Relaxed structures: WMoS3Te

In WMoS3Te, every Mo atom was replaced by Ti, Hf or Re. Each began in the structure of WMoS3Te, and the atoms and the lattice relaxed within its symmetry.

WTiS3Te (P3m1), relaxed in rev-vdW-DF2 (VASP):
{"group": "P3m1", "cell": {"a": 3.291, "c": 12.862}, "sites": [["S", "1a", 0, 0, 0.6208], ["S", "1a", 0, 0, 0.8598], ["S", "1c", "2/3", "1/3", 0.3864], ["Te", "1c", "2/3", "1/3", 0.1163], ["Ti", "1a", 0, 0, 0.2764], ["W", "1c", "2/3", "1/3", 0.7403]]}

WReS3Te (P3m1), relaxed in rev-vdW-DF2 (VASP):
{"group": "P3m1", "cell": {"a": 3.199, "c": 13.072}, "sites": [["Re", "1a", 0, 0, 0.2749], ["S", "1a", 0, 0, 0.6214], ["S", "1a", 0, 0, 0.8616], ["S", "1c", "2/3", "1/3", 0.3879], ["Te", "1c", "2/3", "1/3", 0.1128], ["W", "1c", "2/3", "1/3", 0.7415]]}

WHfS3Te (P3m1), held on the lattice of WMoS3Te, relaxed in rev-vdW-DF2 (VASP):
{"group": "P3m1", "cell": {"a": 3.253, "c": 12.81}, "sites": [["Hf", "1a", 0, 0, 0.2774], ["S", "1a", 0, 0, 0.6197], ["S", "1a", 0, 0, 0.8609], ["S", "1c", "2/3", "1/3", 0.4013], ["Te", "1c", "2/3", "1/3", 0.1006], ["W", "1c", "2/3", "1/3", 0.7403]]}
